Relaxed structures: Al2BP2As

Biaxial strain was applied to Al2BP2As in the (0001) plane. Positive strain is tensile. Indices refer to the conventional cell of the ordered crystal (P3m1). The atoms and the rest of the lattice relaxed, so that the only stress is the imposed one.

Al2BP2As (P3m1), relaxed in LDA (VASP):
{"group": "P3m1", "cell": {"a": 3.677, "c": 9.183}, "sites": [["Al", "1a", 0, 0, 0.993], ["Al", "1c", "2/3", "1/3", 0.3446], ["As", "1a", 0, 0, 0.7261], ["B", "1b", "1/3", "2/3", 0.6547], ["P", "1b", "1/3", "2/3", 0.442], ["P", "1c", "2/3", "1/3", 0.0897]]}

Al2BP2As (P3m1), -0.5% biaxial strain in the (0001) plane, relaxed in r2SCAN (VASP):
{"group": "P3m1", "cell": {"a": 3.692, "c": 9.237}, "sites": [["Al", "1a", 0, 0, 0.9938], ["Al", "1c", "2/3", "1/3", 0.3445], ["As", "1a", 0, 0, 0.7272], ["B", "1b", "1/3", "2/3", 0.654], ["P", "1b", "1/3", "2/3", 0.4408], ["P", "1c", "2/3", "1/3", 0.0896]]}

Al2BP2As (P3m1), -0.5% biaxial strain in the (0001) plane, relaxed in PBEsol (Quantum ESPRESSO):
{"group": "P3m1", "cell": {"a": 3.678, "c": 9.247}, "sites": [["Al", "1a", 0, 0, 0.9928], ["Al", "1c", "2/3", "1/3", 0.3443], ["As", "1a", 0, 0, 0.7262], ["B", "1b", "1/3", "2/3", 0.6545], ["P", "1b", "1/3", "2/3", 0.4422], ["P", "1c", "2/3", "1/3", 0.0901]]}

Al2BP2As (P3m1), -0.5% biaxial strain in the (0001) plane, relaxed in LDA (VASP):
{"group": "P3m1", "cell": {"a": 3.659, "c": 9.204}, "sites": [["Al", "1a", 0, 0, 0.9924], ["Al", "1c", "2/3", "1/3", 0.3442], ["As", "1a", 0, 0, 0.7261], ["B", "1b", "1/3", "2/3", 0.6547], ["P", "1b", "1/3", "2/3", 0.4425], ["P", "1c", "2/3", "1/3", 0.0901]]}

Al2BP2As (P3m1), +0.5% biaxial strain in the (0001) plane, relaxed in r2SCAN (VASP):
{"group": "P3m1", "cell": {"a": 3.729, "c": 9.198}, "sites": [["Al", "1a", 0, 0, 0.995], ["Al", "1c", "2/3", "1/3", 0.3451], ["As", "1a", 0, 0, 0.7273], ["B", "1b", "1/3", "2/3", 0.6539], ["P", "1b", "1/3", "2/3", 0.4398], ["P", "1c", "2/3", "1/3", 0.0889]]}

Al2BP2As (P3m1), +0.5% biaxial strain in the (0001) plane, relaxed in PBEsol (Quantum ESPRESSO):
{"group": "P3m1", "cell": {"a": 3.715, "c": 9.205}, "sites": [["Al", "1a", 0, 0, 0.994], ["Al", "1c", "2/3", "1/3", 0.345], ["As", "1a", 0, 0, 0.7262], ["B", "1b", "1/3", "2/3", 0.6544], ["P", "1b", "1/3", "2/3", 0.4411], ["P", "1c", "2/3", "1/3", 0.0893]]}

Al2BP2As (P3m1), +0.5% biaxial strain in the (0001) plane, relaxed in LDA (VASP):
{"group": "P3m1", "cell": {"a": 3.696, "c": 9.162}, "sites": [["Al", "1a", 0, 0, 0.9936], ["Al", "1c", "2/3", "1/3", 0.3449], ["As", "1a", 0, 0, 0.7261], ["B", "1b", "1/3", "2/3", 0.6546], ["P", "1b", "1/3", "2/3", 0.4414], ["P", "1c", "2/3", "1/3", 0.0893]]}

Al2BP2As (P3m1), +1% biaxial strain in the (0001) plane, relaxed in r2SCAN (VASP):
{"group": "P3m1", "cell": {"a": 3.747, "c": 9.179}, "sites": [["Al", "1a", 0, 0, 0.9955], ["Al", "1c", "2/3", "1/3", 0.3454], ["As", "1a", 0, 0, 0.7273], ["B", "1b", "1/3", "2/3", 0.6539], ["P", "1b", "1/3", "2/3", 0.4394], ["P", "1c", "2/3", "1/3", 0.0886]]}

Al2BP2As (P3m1), +1% biaxial strain in the (0001) plane, relaxed in PBEsol (Quantum ESPRESSO):
{"group": "P3m1", "cell": {"a": 3.734, "c": 9.184}, "sites": [["Al", "1a", 0, 0, 0.9946], ["Al", "1c", "2/3", "1/3", 0.3453], ["As", "1a", 0, 0, 0.7262], ["B", "1b", "1/3", "2/3", 0.6544], ["P", "1b", "1/3", "2/3", 0.4406], ["P", "1c", "2/3", "1/3", 0.0889]]}

Al2BP2As (P3m1), +1% biaxial strain in the (0001) plane, relaxed in LDA (VASP):
{"group": "P3m1", "cell": {"a": 3.714, "c": 9.141}, "sites": [["Al", "1a", 0, 0, 0.9942], ["Al", "1c", "2/3", "1/3", 0.3453], ["As", "1a", 0, 0, 0.7261], ["B", "1b", "1/3", "2/3", 0.6546], ["P", "1b", "1/3", "2/3", 0.4409], ["P", "1c", "2/3", "1/3", 0.0889]]}

Al2BP2As (P3m1), +1% biaxial strain in the (0001) plane, other dimensions held, relaxed in r2SCAN (VASP):
{"group": "P3m1", "cell": {"a": 3.747, "c": 9.218}, "sites": [["Al", "1a", 0, 0, 0.9954], ["Al", "1c", "2/3", "1/3", 0.3453], ["As", "1a", 0, 0, 0.7273], ["B", "1b", "1/3", "2/3", 0.6536], ["P", "1b", "1/3", "2/3", 0.4396], ["P", "1c", "2/3", "1/3", 0.0888]]}

Al2BP2As (P3m1), +1% biaxial strain in the (0001) plane, other dimensions held, relaxed in PBEsol (Quantum ESPRESSO):
{"group": "P3m1", "cell": {"a": 3.734, "c": 9.226}, "sites": [["Al", "1a", 0, 0, 0.9944], ["Al", "1c", "2/3", "1/3", 0.3452], ["As", "1a", 0, 0, 0.7262], ["B", "1b", "1/3", "2/3", 0.6541], ["P", "1b", "1/3", "2/3", 0.4409], ["P", "1c", "2/3", "1/3", 0.0892]]}

Al2BP2As (P3m1), +1% biaxial strain in the (0001) plane, other dimensions held, relaxed in LDA (VASP):
{"group": "P3m1", "cell": {"a": 3.714, "c": 9.183}, "sites": [["Al", "1a", 0, 0, 0.994], ["Al", "1c", "2/3", "1/3", 0.3452], ["As", "1a", 0, 0, 0.7261], ["B", "1b", "1/3", "2/3", 0.6543], ["P", "1b", "1/3", "2/3", 0.4412], ["P", "1c", "2/3", "1/3", 0.0892]]}
